Relaxed structures from a DFT study of interstitial Mg in AlAs (F-43m)

They can include metastable forms and reference structures, such as a clean host or a free molecule. Learned potentials proposed many of the starting structures, and made any amorphous part.

A periodic cell (Al27As27Mg, charge +2), relaxed in r2SCAN:
55
Lattice="-8.5181 0 8.5181 0 8.5181 8.5181 -8.5181 8.5181 0" pbc="T T T"
Al -0.045 0.015 0.029
Al -5.67 5.657 0.109
Al -0.049 2.755 2.77
Al -2.848 5.641 2.828
Al -5.683 8.48 2.835
As -4.255 4.232 4.239
As -7.089 7.066 4.245
As -9.936 9.906 4.256
Al -0.127 5.661 5.649
Al -5.681 0.11 5.657
Al -2.843 2.822 5.653
Al -5.673 5.644 5.658
Al -11.229 5.656 5.666
Al -8.501 8.478 5.652
Al -2.854 8.482 5.666
Al -5.677 11.211 5.66
As -7.093 4.234 7.076
As -9.915 7.097 7.101
As -4.26 7.066 7.074
As -12.755 9.936 7.099
As -7.114 9.898 7.095
As -9.951 12.742 7.091
Al -5.683 2.823 8.491
Al -8.507 5.64 8.485
Al -2.847 5.657 8.488
Al -11.347 8.504 8.507
Al -5.669 8.48 8.481
Al -8.519 11.335 8.5
Al -2.787 11.27 8.551
As -9.936 4.245 9.917
As -12.752 7.098 9.94
As -7.123 7.099 9.89
As -15.598 9.908 9.918
As -9.938 9.929 9.916
As -4.273 9.905 9.92
As -12.764 12.742 9.901
As -7.111 12.74 9.936
As -9.936 15.575 9.919
Al -5.687 5.661 11.209
Al -8.529 8.505 11.325
Al -2.791 8.531 11.293
Al -11.354 11.335 11.334
Al -5.669 11.341 11.345
Al -8.505 14.176 11.35
As -9.962 7.1 12.731
As -12.759 9.9 12.74
As -7.122 9.939 12.733
As -15.648 12.726 12.724
As -9.919 12.739 12.743
As -12.756 15.618 12.738
Al -8.51 11.342 14.185
Mg -14.195 14.166 14.179
As -9.935 9.907 15.581
As -12.741 12.723 15.633
As -15.636 15.619 15.618

A periodic cell (Al27As27Mg), relaxed in r2SCAN:
55
Lattice="-8.5181 0 8.5181 0 8.5181 8.5181 -8.5181 8.5181 0" pbc="T T T"
Al -2.852 2.842 0.022
Al -5.685 5.704 0.027
Al -8.531 8.525 0.022
Al -8.527 5.699 2.847
Al -2.86 0.018 2.853
Al -5.688 2.854 2.862
Al -2.851 5.698 2.861
Al -5.687 8.521 2.854
Al -8.531 11.366 2.863
As -4.276 4.288 4.274
As -7.118 7.121 4.279
As -9.96 9.959 4.27
Al -5.688 0.014 5.699
Al -8.534 2.842 5.695
Al -2.862 2.857 5.689
Al -5.697 5.697 5.692
Al -0.018 5.698 5.7
Al -8.543 8.537 5.661
Al -2.855 8.52 5.699
Al -11.271 5.765 5.798
Al -5.783 11.212 5.831
As -7.117 4.273 7.114
As -4.292 7.127 7.112
As -12.792 9.959 7.113
As -9.965 12.81 7.103
As -9.901 7.158 7.152
As -7.207 9.893 7.196
Al -5.692 2.846 8.534
Al -8.532 5.653 8.536
Al -2.861 5.705 8.523
Al -11.395 8.536 8.52
Al -5.667 8.535 8.54
Al -8.535 11.418 8.528
As -7.158 7.153 9.918
As -9.86 9.892 9.863
As -9.948 4.275 9.956
As -12.771 7.126 9.953
As -15.627 9.953 9.961
As -4.278 9.957 9.953
As -12.774 12.787 9.956
As -7.103 12.805 9.96
As -9.958 15.634 9.951
Al -11.263 11.212 11.247
Al -5.783 5.771 11.279
Al -8.524 8.536 11.406
As -9.945 7.124 12.787
As -12.786 9.974 12.794
As -7.108 9.955 12.799
As -15.619 12.777 12.824
Mg -12.792 12.753 12.788
As -9.961 12.779 12.77
As -12.785 15.632 12.797
As -9.954 9.949 15.633
As -12.797 12.788 15.631
As -15.628 15.635 15.638

A periodic cell (Al27As27Mg, charge +1, atomic moments summing to 0.2 μB), relaxed in r2SCAN:
55
Lattice="-8.5181 0 8.5181 0 8.5181 8.5181 -8.5181 8.5181 0" pbc="T T T"
Al -0.012 0.008 0.021
Al -2.842 2.835 0.026
Al -5.695 5.702 0.024
Al -2.846 0.016 2.845
Al -8.529 5.7 2.844
Al -5.699 8.521 2.846
Al -0.017 2.838 2.851
Al -5.69 2.859 2.86
Al -2.852 5.694 2.86
As -4.276 4.285 4.275
As -7.115 7.114 4.277
As -9.961 9.958 4.274
Al -5.7 0.013 5.706
Al -8.528 2.834 5.705
Al -2.86 2.861 5.69
Al -5.696 5.694 5.693
Al -0.015 5.7 5.706
Al -8.538 8.536 5.659
Al -2.843 8.521 5.707
Al -11.26 5.786 5.809
Al -5.794 11.233 5.818
As -7.114 4.274 7.114
As -4.283 7.117 7.113
As -12.79 9.957 7.108
As -9.96 12.801 7.106
As -9.895 7.168 7.167
As -7.188 9.896 7.183
Al -5.702 2.836 8.528
Al -8.533 5.652 8.535
Al -2.849 5.702 8.526
Al -11.402 8.536 8.528
Al -5.662 8.535 8.536
Al -8.534 11.413 8.53
As -7.168 7.166 9.903
As -9.877 9.895 9.88
As -9.95 4.276 9.957
As -12.78 7.116 9.955
As -15.63 9.949 9.956
As -4.278 9.955 9.958
As -12.785 12.784 9.961
As -7.106 12.799 9.959
As -9.953 15.631 9.95
Al -5.799 5.79 11.264
Al -11.259 11.233 11.256
Al -8.528 8.535 11.41
As -9.948 7.115 12.791
As -12.787 9.968 12.795
As -7.105 9.955 12.794
As -15.618 12.78 12.805
Mg -12.791 12.772 12.789
As -9.963 12.781 12.786
As -12.787 15.625 12.795
As -9.949 9.947 15.637
As -12.79 12.784 15.626
As -15.63 15.632 15.639

A periodic cell (Al27As27Mg), relaxed in r2SCAN:
55
Lattice="-8.5181 0 8.5181 0 8.5181 8.5181 -8.5181 8.5181 0" pbc="T T T"
Al -5.63 2.888 2.861
Al -8.468 5.706 2.865
Al -11.326 8.563 2.865
As -4.208 4.313 4.277
As -7.042 7.161 4.261
As -9.879 9.985 4.257
Al -8.456 2.867 5.714
Al -11.295 5.722 5.714
Al -5.646 5.723 5.694
Al -14.148 8.563 5.688
Al -8.464 8.57 5.69
Al -11.32 11.372 5.679
As -7.04 4.301 7.125
As -4.247 7.14 7.14
As -9.879 7.157 7.123
As -12.743 9.987 7.122
As -7.047 9.99 7.112
As -9.896 12.784 7.108
Al -1.17 7.308 7.326
Al -14.143 5.711 8.541
Al -8.465 5.72 8.538
Al -11.314 8.569 8.537
Al -5.656 8.561 8.545
Al -8.472 11.383 8.537
Al -14.098 11.456 8.55
Al -11.297 2.869 8.555
Al -11.362 14.174 8.564
Mg -16.683 8.757 8.871
As -9.875 4.3 9.965
As -7.05 7.138 9.958
As -12.74 7.161 9.965
As -9.898 9.989 9.961
As -4.222 9.98 9.96
As -12.713 12.832 10.009
As -7.056 12.818 9.951
As -9.929 15.626 9.986
As -15.318 10.217 10.205
Al -11.307 5.721 11.359
Al -8.462 8.563 11.353
Al -11.28 11.407 11.404
Al -16.967 11.46 11.429
Al -14.137 14.258 11.39
Al -14.071 8.581 11.451
As -9.866 7.14 12.758
As -7.049 9.981 12.788
As -15.513 12.833 12.819
As -9.868 12.818 12.825
As -12.714 15.667 12.817
As -12.67 10.005 12.854
Al -11.308 8.57 14.214
Al -14.119 11.405 14.246
Al -16.959 14.182 14.166
As -15.547 15.634 15.608
As -9.852 9.993 15.679
As -12.703 12.821 15.661

A periodic cell (Al64As64Mg, charge +2), relaxed in r2SCAN:
129
Lattice="-11.3574 0 11.3574 0 11.3574 11.3574 -11.3574 11.3574 0" pbc="T T T"
Al -2.84 2.838 0.012
Al -0.067 0.069 0.066
Al -5.608 5.609 0.071
Al -8.514 8.521 0.136
Al -2.839 0.008 2.84
Al -5.667 2.838 2.839
Al -0.011 2.838 2.84
Al -2.84 5.664 2.839
Al -8.511 5.675 2.859
Al -11.361 8.526 2.858
Al -5.672 8.513 2.861
Al -8.524 11.364 2.86
As -4.262 4.26 4.262
As -7.098 7.101 4.264
As -9.937 9.94 4.264
As -12.776 12.775 4.261
Al -5.613 0.068 5.612
Al -0.071 5.61 5.608
Al -2.84 2.837 5.668
Al -8.513 2.861 5.672
Al -11.355 5.685 5.682
Al -5.68 5.68 5.68
Al -14.179 8.526 5.675
Al -8.518 8.519 5.684
Al -2.862 8.513 5.671
Al -11.357 11.356 5.681
Al -5.684 11.357 5.683
Al -8.525 14.179 5.674
As -7.099 4.266 7.098
As -9.938 7.102 7.099
As -4.264 7.101 7.097
As -12.774 9.94 7.1
As -7.099 9.94 7.098
As -15.61 12.785 7.109
As -9.938 12.775 7.099
As -12.785 15.61 7.108
Al -8.52 0.138 8.517
Al -11.365 2.861 8.524
Al -5.674 2.86 8.512
Al -14.178 5.675 8.526
Al -8.519 5.685 8.518
Al -2.859 5.675 8.511
Al -16.902 8.521 8.523
Al -11.353 8.519 8.518
Al -5.685 8.519 8.518
Al -0.136 8.523 8.512
Al -14.177 11.364 8.513
Al -8.518 11.353 8.518
Al -2.861 11.365 8.523
Al -11.362 14.179 8.512
Al -5.675 14.179 8.524
Al -8.518 16.904 8.518
As -9.939 4.266 9.938
As -12.774 7.101 9.938
As -7.1 7.101 9.937
As -9.938 9.94 9.937
As -4.264 9.94 9.936
As -12.776 12.78 9.939
As -7.099 12.775 9.937
As -15.618 15.622 9.938
As -15.591 9.962 9.962
As -18.435 12.805 9.959
As -9.959 15.595 9.958
As -12.801 18.439 9.955
Al -8.525 2.861 11.363
Al -11.357 5.68 11.356
Al -5.682 5.685 11.354
Al -14.176 8.512 11.364
Al -8.519 8.519 11.351
Al -2.858 8.526 11.361
Al -17.023 11.373 11.371
Al -11.354 11.357 11.352
Al -5.681 11.356 11.356
Al -14.197 14.201 11.352
Al -8.512 14.178 11.362
Al -11.369 17.029 11.368
As -12.775 4.26 12.775
As -15.608 7.11 12.787
As -9.939 7.101 12.772
As -12.777 9.945 12.775
As -7.101 9.94 12.772
As -18.432 9.962 12.804
As -21.285 12.785 12.785
As -15.611 12.791 12.784
As -9.941 12.78 12.775
As -4.261 12.774 12.775
As -18.456 15.622 12.775
As -12.785 15.617 12.783
As -7.109 15.609 12.785
As -9.956 18.438 12.801
As -15.619 18.461 12.775
As -12.783 21.287 12.783
Al -8.526 5.675 14.177
Al -11.366 8.513 14.174
Al -5.676 8.526 14.178
Al -14.198 11.358 14.196
Al -8.514 11.365 14.175
Al -17.042 14.202 14.197
Al -11.354 14.202 14.195
Al -14.198 17.046 14.196
As -12.788 7.11 15.607
As -15.618 9.946 15.617
As -9.964 9.963 15.587
As -18.455 12.78 15.618
As -12.785 12.79 15.608
As -7.11 12.786 15.608
As -21.286 15.61 15.609
As -15.611 15.617 15.609
As -9.941 15.622 15.617
As -18.44 18.439 15.593
As -12.777 18.46 15.618
As -15.612 21.287 15.611
Al -8.525 8.523 16.9
Al -11.372 11.374 17.021
Al -14.199 14.201 17.039
Al -17.026 17.029 17.024
As -12.806 9.964 18.43
As -9.962 12.807 18.432
As -18.436 15.595 18.435
As -21.334 18.421 18.417
As -15.594 18.438 18.438
As -18.424 21.332 18.422
As -15.619 12.781 18.453
As -12.778 15.622 18.453
Mg -19.876 19.873 19.876
As -12.786 12.786 21.284
As -15.609 15.61 21.286
As -18.417 18.42 21.335
As -21.329 21.332 21.328

A periodic cell (Al64As64Mg), relaxed in r2SCAN:
129
Lattice="-11.3574 0 11.3574 0 11.3574 11.3574 -11.3574 11.3574 0" pbc="T T T"
Al -5.675 2.836 2.847
Al -0.003 2.838 2.837
Al -8.515 5.681 2.844
Al -11.359 8.518 2.84
As -4.253 4.259 4.261
As -7.096 7.102 4.262
As -9.94 9.943 4.257
As -12.78 12.778 4.256
Al -8.512 2.838 5.686
Al -11.355 5.681 5.684
Al -5.676 5.677 5.679
Al -0.03 5.664 5.671
Al -8.52 8.521 5.677
Al -2.838 8.515 5.678
Al -11.37 11.351 5.677
Al -5.681 11.357 5.674
Al -14.2 14.186 5.683
Al -8.534 14.156 5.663
As -7.093 4.26 7.103
As -9.935 7.102 7.101
As -4.256 7.097 7.1
As -12.791 9.935 7.101
As -7.098 9.94 7.098
As -15.613 12.766 7.106
As -9.953 12.771 7.099
As -12.78 15.604 7.101
Al -11.351 2.836 8.524
Al -8.517 5.678 8.52
Al -11.363 8.518 8.516
Al -5.679 8.516 8.518
Al -0.03 8.512 8.523
Al -14.118 11.432 8.537
Al -8.523 11.357 8.516
Al -2.838 11.357 8.518
Al -17.033 14.19 8.521
Al -11.347 14.204 8.521
Al -5.682 14.167 8.516
Al -14.194 17.031 8.52
Al -8.597 16.954 8.54
Mg -16.744 8.762 8.822
As -9.934 4.26 9.944
As -12.79 7.104 9.936
As -7.097 7.097 9.941
As -9.937 9.934 9.935
As -4.259 9.938 9.938
As -18.448 12.765 9.942
As -7.104 12.771 9.942
As -15.615 15.614 9.939
As -12.784 18.452 9.947
As -12.722 12.825 9.963
As -9.969 15.586 9.983
As -15.355 10.197 10.198
Al -11.364 5.679 11.352
Al -14.118 8.536 11.436
Al -8.518 8.515 11.359
Al -17.016 11.431 11.437
Al -11.335 11.361 11.37
Al -5.679 11.357 11.359
Al -0.004 11.358 11.359
Al -19.871 14.187 11.355
Al -14.185 14.209 11.369
Al -8.509 14.186 11.375
Al -2.838 14.191 11.359
Al -17.034 17.031 11.361
Al -11.368 17.041 11.376
Al -5.682 17.016 11.357
Al -14.194 19.874 11.361
Al -8.536 19.87 11.359
As -12.779 4.26 12.775
As -15.619 7.104 12.764
As -9.947 7.101 12.776
As -18.453 9.935 12.763
As -7.101 9.942 12.775
As -12.718 9.955 12.836
As -21.298 12.778 12.774
As -15.592 12.826 12.834
As -9.924 12.781 12.793
As -4.261 12.778 12.778
As -18.452 15.604 12.776
As -12.765 15.619 12.791
As -7.094 15.612 12.789
As -15.608 18.452 12.771
As -9.94 18.458 12.786
As -12.776 21.296 12.778
Al -14.202 5.678 14.189
Al -8.526 5.664 14.168
Al -17.038 8.518 14.192
Al -11.335 8.518 14.22
Al -5.674 8.513 14.168
Al -19.877 11.351 14.184
Al -14.184 11.361 14.22
Al -8.503 11.365 14.201
Al -2.838 11.357 14.193
Al -17.033 14.205 14.209
Al -11.347 14.198 14.208
Al -14.18 17.041 14.189
As -12.779 7.1 15.607
As -15.619 9.934 15.617
As -9.949 9.968 15.607
As -18.455 12.771 15.601
As -12.761 12.781 15.631
As -7.089 12.779 15.626
As -21.295 15.615 15.616
As -15.571 15.587 15.589
As -9.93 15.621 15.626
As -18.452 18.445 15.568
As -12.77 18.459 15.617
As -15.621 21.29 15.605
Al -8.571 8.524 16.983
Al -14.179 14.186 17.047
Al -17.015 16.956 16.96
Al -14.199 19.871 17.022
Al -17.033 22.705 17.035
Al -11.354 11.366 17.052
As -18.467 15.567 18.445
As -15.608 18.422 18.424
As -18.464 21.296 18.449
As -12.78 9.941 18.454
As -15.613 12.771 18.451
As -9.93 12.78 18.467
As -12.767 15.612 18.462
As -21.344 18.445 18.459
Al -18.265 18.628 18.649
Al -14.199 17.018 19.874
Al -19.879 22.706 19.88
As -12.777 12.777 21.294
As -15.623 15.601 21.29
As -18.493 18.419 21.307
As -21.308 21.289 21.292

A periodic cell (Al64As64Mg, charge +1, atomic moments summing to 0.2 μB), relaxed in r2SCAN:
129
Lattice="-11.3574 0 11.3574 0 11.3574 11.3574 -11.3574 11.3574 0" pbc="T T T"
Al -2.832 2.824 0.007
Al -8.528 8.519 0.009
Al -11.364 11.355 0.007
Al -5.671 2.83 2.84
Al -8.516 5.677 2.84
Al -2.839 5.662 2.84
Al -5.681 8.508 2.842
Al -14.189 11.355 2.833
Al -8.525 11.35 2.838
Al -11.364 14.181 2.833
As -4.262 4.255 4.263
As -7.098 7.093 4.259
As -9.935 9.929 4.261
As -12.778 12.771 4.258
Al -5.668 -0.001 5.668
Al -8.516 2.834 5.682
Al -11.357 5.676 5.68
Al -5.681 5.675 5.682
Al -14.188 8.519 5.667
Al -8.516 8.508 5.681
Al -2.841 8.509 5.682
Al -11.359 11.35 5.67
Al -5.683 11.35 5.684
Al -14.195 14.187 5.672
Al -8.528 14.18 5.667
Al -11.363 17.015 5.67
As -7.098 4.253 7.098
As -9.939 7.093 7.098
As -4.258 7.093 7.099
As -12.776 9.928 7.095
As -7.098 9.932 7.098
As -15.619 12.772 7.096
As -9.936 12.77 7.095
As -12.778 15.613 7.097
Al -11.358 2.83 8.526
Al -5.681 2.834 8.515
Al -8.516 5.674 8.515
Al -2.838 5.676 8.516
Al -11.355 8.508 8.514
Al -5.68 8.508 8.516
Al -19.885 11.355 8.529
Al -14.165 11.38 8.496
Al -8.514 11.351 8.512
Al -2.837 11.35 8.527
Al -11.388 14.158 8.497
Al -5.667 14.18 8.53
Al -11.364 19.877 8.53
Al -16.91 8.631 8.646
Al -8.642 16.895 8.649
As -9.934 4.255 9.935
As -12.777 7.09 9.933
As -7.099 7.093 9.937
As -9.932 9.929 9.931
As -4.261 9.929 9.935
As -18.457 12.772 9.934
As -12.776 12.771 9.946
As -7.096 12.77 9.936
As -15.62 15.616 9.934
As -12.777 18.454 9.937
As -15.536 10.013 10.016
As -10.024 15.529 10.022
Al -11.357 5.662 11.357
Al -5.681 5.677 11.357
Al -14.17 8.488 11.384
Al -8.515 8.508 11.355
Al -11.351 11.343 11.35
Al -17.057 11.379 11.387
Al -5.67 11.35 11.359
Al -19.882 14.187 11.358
Al -14.203 14.194 11.351
Al -8.497 14.16 11.386
Al -11.391 17.05 11.392
Al -5.668 17.014 11.365
Al -14.194 19.875 11.36
As -12.777 4.252 12.777
As -15.62 7.09 12.778
As -9.934 7.089 12.777
As -18.456 9.928 12.779
As -12.777 9.938 12.776
As -7.097 9.928 12.776
As -21.296 12.771 12.777
As -15.608 12.77 12.777
As -9.945 12.771 12.776
As -4.258 12.771 12.778
As -18.457 15.613 12.775
As -12.777 15.598 12.777
As -7.097 15.612 12.78
As -15.617 18.453 12.776
As -9.936 18.454 12.778
As -12.777 21.29 12.777
Al -11.385 8.488 14.169
Al -5.667 8.519 14.188
Al -14.203 11.343 14.204
Al -8.496 11.379 14.167
Al -17.057 14.159 14.166
Al -11.351 14.194 14.203
Al -19.884 17.014 14.191
Al -14.161 17.05 14.162
Al -11.359 19.875 14.195
As -10.019 10.013 15.536
As -15.53 15.529 15.53
As -12.777 7.09 15.621
As -15.622 9.928 15.622
As -18.457 12.769 15.618
As -12.777 12.771 15.608
As -7.097 12.772 15.62
As -21.298 15.605 15.613
As -9.934 15.616 15.62
As -18.454 18.448 15.633
As -12.776 18.453 15.617
As -15.613 21.29 15.613
Al -8.644 8.633 16.909
Al -16.908 16.894 16.907
Al -11.388 11.38 17.058
Al -14.166 14.159 17.057
As -12.778 9.928 18.459
As -15.618 12.77 18.459
As -9.935 12.772 18.459
As -18.455 15.627 18.456
As -12.775 15.612 18.457
As -21.276 18.447 18.458
Mg -18.456 18.439 18.453
As -15.635 18.447 18.454
As -18.455 21.271 18.456
Al -14.191 17.015 19.885
As -12.776 12.771 21.297
As -15.612 15.605 21.299
As -18.456 18.447 21.279
As -21.298 21.29 21.3

A periodic cell (Al27As27Mg, charge +2), relaxed in r2SCAN:
55
Lattice="-8.5181 0 8.5181 0 8.5181 8.5181 -8.5181 8.5181 0" pbc="T T T"
Al -2.841 0.056 2.836
Al -5.665 2.885 2.833
Al -8.517 5.728 2.857
As -4.271 4.306 4.275
As -7.104 7.145 4.273
As -9.937 9.973 4.273
Al -2.841 2.88 5.648
Al -8.542 2.883 5.708
Al -11.355 5.695 5.713
Al -5.69 5.727 5.686
Al -8.517 8.556 5.69
Al -14.079 8.687 5.816
Al -8.636 14.119 5.803
As -7.101 4.305 7.102
As -9.937 7.141 7.108
As -4.266 7.138 7.104
As -7.101 9.975 7.109
As -12.715 10.047 7.18
As -9.998 12.765 7.162
Al -8.541 0.056 8.536
Al -11.361 2.871 8.532
Al -5.727 2.883 8.533
Al -14.182 5.697 8.536
Al -8.542 5.692 8.524
Al -2.842 5.758 8.53
Al -11.364 8.51 8.527
Al -5.662 8.572 8.525
Al -8.48 11.404 8.523
As -9.948 4.293 9.945
As -4.262 9.982 9.949
As -10.015 10.053 9.872
As -12.726 12.764 9.892
As -12.786 7.143 9.953
As -7.106 7.137 9.965
As -15.619 9.974 9.954
As -7.106 12.824 9.955
As -9.938 15.659 9.957
Al -8.657 8.682 11.236
Al -11.371 5.694 11.348
Al -14.084 14.118 11.255
Al -8.542 2.871 11.35
Al -14.206 8.556 11.376
Al -11.365 11.403 11.41
As -9.929 7.138 12.784
Mg -7.104 7.149 12.785
As -12.783 9.976 12.787
As -7.106 9.964 12.784
As -15.618 12.835 12.79
As -9.936 12.825 12.786
As -12.8 15.656 12.795
Al -11.366 8.575 14.227
Al -14.178 11.388 14.229
As -9.944 9.981 15.631
As -12.775 12.811 15.636
As -15.618 15.657 15.61

A periodic cell (Al27As27Mg), relaxed in r2SCAN:
55
Lattice="-8.5181 0 8.5181 0 8.5181 8.5181 -8.5181 8.5181 0" pbc="T T T"
Al -8.497 8.532 0.037
Al -2.883 0.112 2.785
Al -8.392 5.627 2.772
Al -5.647 2.845 2.9
Al -2.817 5.685 2.877
Al -5.685 8.487 2.873
Al -8.531 11.349 2.883
As -4.232 4.27 4.314
As -7.149 7.118 4.339
As -9.898 9.878 4.337
Mg -10.171 6.817 4.707
Al -8.491 2.842 5.712
Al -5.68 5.669 5.731
Al -14.176 8.533 5.724
Al -2.835 8.506 5.698
Al -11.343 11.338 5.731
Al -8.524 14.195 5.71
Al -8.392 8.632 5.946
As -7.099 4.258 7.142
As -4.253 7.111 7.135
As -12.752 9.918 7.142
As -9.911 12.772 7.137
As -9.858 7.145 7.198
As -6.981 10.034 7.23
Al -11.315 2.887 8.508
Al -14.151 5.721 8.531
Al -14.196 11.329 8.521
Al -11.348 14.185 8.521
Al -8.465 5.713 8.571
Al -11.296 8.533 8.562
Al -5.666 8.48 8.6
Al -8.52 11.35 8.593
As -4.254 10.012 9.91
As -12.763 12.756 9.87
As -7.005 12.769 9.928
As -9.911 4.282 9.963
As -7.024 7.047 10.044
As -12.744 7.114 9.97
As -15.611 9.944 9.989
As -9.937 9.956 10.012
As -9.931 15.616 9.998
Al -8.487 8.507 11.375
Al -11.446 11.375 11.394
Al -14.111 14.058 11.439
As -9.844 12.741 12.694
As -12.774 15.71 12.747
As -9.917 7.112 12.809
As -12.798 9.891 12.815
As -7.08 9.938 12.809
As -15.661 12.752 12.841
Al -12.24 13.291 13.363
Al -14.142 11.395 14.221
As -9.927 9.939 15.631
As -15.612 15.626 15.641
As -12.764 12.811 15.685

A periodic cell (Al27As27Mg, charge +1, atomic moments summing to 0.2 μB), relaxed in r2SCAN:
55
Lattice="-8.5181 0 8.5181 0 8.5181 8.5181 -8.5181 8.5181 0" pbc="T T T"
Mg -7.095 7.104 1.407
Al -2.838 0.028 2.837
Al -5.661 2.852 2.831
As -4.242 4.27 4.243
As -7.101 7.117 4.229
As -9.926 9.954 4.244
Al -5.656 0.022 5.653
Al -2.831 2.84 5.663
Al -8.457 2.859 5.665
Al -11.346 5.735 5.668
Al -5.658 5.685 5.654
Al -8.516 8.547 5.673
Al -2.828 8.484 5.657
As -7.073 4.284 7.085
As -9.911 7.117 7.094
As -4.253 7.114 7.086
As -12.764 9.946 7.083
As -7.083 9.952 7.088
As -9.928 12.784 7.077
Al -5.659 2.85 8.491
Al -11.344 2.866 8.549
Al -8.494 5.692 8.51
Al -2.826 5.679 8.488
Al -11.336 8.538 8.494
Al -5.671 8.533 8.509
Al -8.512 11.365 8.492
As -9.919 4.286 9.934
As -12.786 7.114 9.906
As -7.08 7.113 9.923
As -15.603 9.941 9.922
As -9.918 9.95 9.921
As -4.25 9.956 9.921
As -12.77 12.799 9.909
As -7.087 12.813 9.918
As -9.917 15.627 9.937
Al -8.513 2.852 11.348
Al -11.353 5.688 11.345
Al -5.67 5.688 11.336
Al -8.494 8.53 11.334
Al -11.349 11.373 11.296
Al -14.071 8.636 11.461
Al -8.623 14.072 11.463
As -12.773 15.633 12.749
As -9.918 7.11 12.752
As -12.701 10.024 12.826
As -7.085 9.953 12.757
As -10.01 12.722 12.842
As -15.616 12.801 12.753
Al -8.513 5.681 14.182
Al -14.233 11.378 14.176
As -9.994 10.022 15.537
As -12.689 12.723 15.52
As -15.591 15.628 15.61
Al -8.622 8.631 16.901
Al -14.073 14.074 16.9

A periodic cell (Al27As27Mg, charge +2), relaxed in HSE06:
55
Lattice="-8.5181 0 8.5181 0 8.5181 8.5181 -8.5181 8.5181 0" pbc="T T T"
Al -0.057 0.028 0.04
Al -2.772 2.742 0.047
Al -5.668 5.657 0.098
Al -2.779 0.028 2.762
Al -0.062 2.744 2.755
Al -2.852 5.644 2.835
Al -5.679 8.476 2.837
As -4.263 4.237 4.245
As -7.09 7.067 4.245
As -9.935 9.907 4.268
Al -5.678 0.099 5.659
Al -2.847 2.826 5.654
Al -5.676 5.649 5.659
Al -11.24 5.656 5.668
Al -0.118 5.658 5.65
Al -8.498 8.475 5.657
Al -2.853 8.476 5.66
Al -5.678 11.22 5.658
As -7.092 4.237 7.072
As -9.919 7.095 7.101
As -4.263 7.069 7.072
As -12.756 9.935 7.098
As -7.11 9.902 7.093
As -9.95 12.74 7.092
Al -5.682 2.827 8.488
Al -8.501 5.645 8.482
Al -2.85 5.656 8.484
Al -11.349 8.502 8.505
Al -5.675 8.475 8.481
Al -8.517 11.333 8.499
As -9.935 4.265 9.918
As -12.752 7.096 9.936
As -7.123 7.097 9.9
As -15.585 9.908 9.918
As -9.94 9.93 9.914
As -4.288 9.907 9.918
As -12.762 12.741 9.903
As -7.108 12.74 9.931
As -9.935 15.562 9.92
Al -5.686 5.657 11.217
Al -8.527 8.507 11.326
Al -11.356 11.334 11.336
Al -5.673 11.344 11.349
Al -8.501 14.171 11.353
As -9.953 7.098 12.73
As -12.761 9.902 12.743
As -7.118 9.933 12.735
As -15.661 12.713 12.712
As -9.925 12.741 12.745
As -12.744 15.629 12.723
Al -8.506 11.344 14.18
Mg -14.196 14.166 14.178
As -9.935 9.908 15.567
As -12.73 12.708 15.644
As -15.649 15.629 15.63

A periodic cell (Al27As27Mg, charge +1, net moment 1 μB), relaxed in HSE06:
55
Lattice="-8.5181 0 8.5181 0 8.5181 8.5181 -8.5181 8.5181 0" pbc="T T T"
Al -2.844 2.841 0.011
Al -5.698 5.702 0.023
Al -8.529 8.516 0.018
Al -2.851 0.009 2.85
Al -8.53 5.701 2.846
Al -5.699 8.526 2.848
Al -5.687 2.856 2.862
Al -2.857 5.692 2.863
Al -8.522 11.362 2.851
As -4.273 4.277 4.274
As -7.11 7.112 4.274
As -9.961 9.965 4.26
Al -8.54 8.538 5.646
Al -5.696 0.01 5.702
Al -8.539 2.841 5.704
Al -2.86 2.856 5.688
Al -5.689 5.691 5.688
Al -0.016 5.7 5.705
Al -2.844 8.526 5.707
Al -11.249 5.794 5.819
Al -5.803 11.224 5.825
As -7.105 4.268 7.106
As -4.277 7.113 7.109
As -12.802 9.964 7.108
As -9.966 12.803 7.102
As -9.877 7.184 7.184
As -7.202 9.878 7.199
Al -5.701 2.843 8.541
Al -8.533 5.635 8.535
Al -2.847 5.704 8.529
Al -11.415 8.537 8.528
Al -5.647 8.536 8.539
Al -8.534 11.421 8.531
As -7.184 7.181 9.885
As -9.863 9.878 9.867
As -9.959 4.266 9.964
As -12.787 7.113 9.96
As -15.633 9.946 9.953
As -4.264 9.964 9.96
As -12.777 12.789 9.97
As -7.102 12.801 9.965
As -9.954 15.632 9.955
Al -5.81 5.796 11.253
Al -11.251 11.224 11.251
Al -8.527 8.535 11.421
As -9.955 7.113 12.796
As -12.788 9.972 12.795
As -7.106 9.963 12.805
As -15.608 12.787 12.811
Mg -12.79 12.772 12.791
As -9.972 12.787 12.781
As -12.789 15.61 12.796
As -9.947 9.943 15.638
As -12.799 12.791 15.616
As -15.626 15.63 15.632

A periodic cell (Al27As27Mg), relaxed in HSE06:
55
Lattice="-8.5181 0 8.5181 0 8.5181 8.5181 -8.5181 8.5181 0" pbc="T T T"
Al -5.627 2.882 2.864
Al -8.467 5.714 2.852
Al -11.324 8.564 2.862
As -4.207 4.312 4.279
As -7.044 7.152 4.267
As -9.882 9.982 4.264
Al -8.461 2.865 5.712
Al -11.292 5.72 5.714
Al -5.641 5.72 5.7
Al -14.149 8.564 5.687
Al -8.467 8.565 5.695
Al -11.323 11.371 5.684
As -7.047 4.3 7.122
As -4.238 7.139 7.14
As -9.881 7.153 7.126
As -12.741 9.979 7.123
As -7.048 9.987 7.114
As -9.901 12.79 7.106
Al -1.165 7.311 7.329
Al -11.297 2.865 8.548
Al -14.159 5.715 8.54
Al -8.468 5.718 8.539
Al -11.31 8.566 8.54
Al -5.65 8.56 8.542
Al -8.473 11.388 8.532
Al -14.091 11.461 8.545
Al -11.373 14.163 8.573
Mg -16.675 8.777 8.87
As -9.883 4.298 9.962
As -7.052 7.142 9.954
As -12.739 7.151 9.959
As -9.892 9.991 9.958
As -4.219 9.98 9.956
As -12.728 12.819 10.03
As -7.055 12.812 9.954
As -9.933 15.632 9.976
As -15.302 10.234 10.218
Al -11.305 5.722 11.364
Al -14.073 8.569 11.45
Al -8.464 8.562 11.355
Al -11.271 11.407 11.408
Al -16.973 11.461 11.433
Al -14.133 14.274 11.392
As -9.864 7.14 12.766
As -12.689 10.017 12.842
As -7.053 9.98 12.789
As -15.494 12.821 12.802
As -9.857 12.828 12.82
As -12.706 15.674 12.824
Al -11.321 8.574 14.201
Al -16.952 14.168 14.156
Al -14.117 11.41 14.259
As -15.556 15.638 15.6
As -9.855 9.983 15.671
As -12.703 12.832 15.672
